Tetragonal K2CdSiSe4 from first principles

The starting structure is that of CuInSe2 (I-42d), with In replaced by equal parts of Cd and Si and Cu replaced by K in one ordered arrangement.

Method
Structure relaxed by PBE in our DFT code. Also run on that structure: the hybrid HSEsol (VASP) and LAK (VASP). Relaxed separately: the machine-learned potential PET-OMAD-S.

Computing times, on virtual CPUs of a shared Intel Xeon (Granite Rapids) server
Method | k-points | One run
PBE (our DFT code) | 5×5×5 | 2.9 min on 1 CPU
LAK (VASP) | 5×5×5 | not given
HSEsol (VASP) | 3×3×3 | not given
PET-OMAD-S | n/a | under 1 s on 1 CPU
One run is the wall time to compute the 8-atom cell from scratch, at fixed geometry with those k-points, plus any analysis of its bands, orbitals and charges, which differs between methods.

Structure
The crystal is tetragonal (I-4). Its primitive cell in fractional coordinates:
a, b, c = 6.904, 6.904, 6.904 Å; α, β, γ = 113.81°, 113.81°, 101.11°
Si 0.25 0.75 0.5
K 0 0 0
K 0.75 0.25 0.5
Se 0.3251 0.4584 0.5537
Se 0.9048 0.7714 0.4463
Se 0.5416 0.0952 0.8667
Se 0.2286 0.6749 0.1333
Cd 0.5 0.5 0

Cd has 4 Se at 2.68 Å; Si has 4 Se at 2.30 Å.

Properties
Band gap (eV): PBE gives 1.97, HSEsol gives 2.82, LAK gives 2.65
Formation energy (eV/atom): PBE gives −0.866, PET-OMAD-S gives −0.834
Volume per atom (Å³): PBE gives 31.18, PET-OMAD-S gives 29.24
Mean static permittivity: PBE gives 13.1
Harmonic-mean electron mass (m_e): PBE gives 0.281, LAK gives 0.297
Mean electronic permittivity: PBE gives 5.00
Highest TO phonon at Γ (cm⁻¹): PBE gives 393, PET-OMAD-S gives 406

In PBE the gap is nearly direct; the valence edge is mainly Se p.

Stability
At 0 K, PBE finds almost no stiffness against one strain.